Relaxed structures: InAl2As3

In InAl2As3, every As atom was replaced by P or Sb. Each began in the structure of InAl2As3, and the atoms and the lattice relaxed within its symmetry.

InAl2As3 (P3m1), relaxed in RPBE (GPAW):
{"group": "P3m1", "cell": {"a": 4.191, "c": 10.283}, "sites": [["Al", "1a", 0, 0, 0.0065], ["Al", "1c", "2/3", "1/3", 0.3271], ["As", "1a", 0, 0, 0.7645], ["As", "1b", "1/3", "2/3", 0.4034], ["As", "1c", "2/3", "1/3", 0.0832], ["In", "1b", "1/3", "2/3", 0.6652]]}

InAl2P3 (P3m1), relaxed in RPBE (GPAW):
{"group": "P3m1", "cell": {"a": 4.026, "c": 9.882}, "sites": [["Al", "1a", 0, 0, 0.0068], ["Al", "1c", "2/3", "1/3", 0.3266], ["In", "1b", "1/3", "2/3", 0.6652], ["P", "1a", 0, 0, 0.7654], ["P", "1b", "1/3", "2/3", 0.4027], ["P", "1c", "2/3", "1/3", 0.0832]]}

InAl2Sb3 (P3m1), relaxed in RPBE (GPAW):
{"group": "P3m1", "cell": {"a": 4.531, "c": 11.111}, "sites": [["Al", "1a", 0, 0, 0.0055], ["Al", "1c", "2/3", "1/3", 0.3283], ["In", "1b", "1/3", "2/3", 0.6654], ["Sb", "1a", 0, 0, 0.7619], ["Sb", "1b", "1/3", "2/3", 0.4056], ["Sb", "1c", "2/3", "1/3", 0.0832]]}

InAl2P3 (P3m1), held on the lattice of InAl2As3, relaxed in RPBE (GPAW):
{"group": "P3m1", "cell": {"a": 4.191, "c": 10.283}, "sites": [["Al", "1a", 0, 0, 0.0056], ["Al", "1c", "2/3", "1/3", 0.3258], ["In", "1b", "1/3", "2/3", 0.6673], ["P", "1a", 0, 0, 0.7649], ["P", "1b", "1/3", "2/3", 0.4031], ["P", "1c", "2/3", "1/3", 0.0833]]}
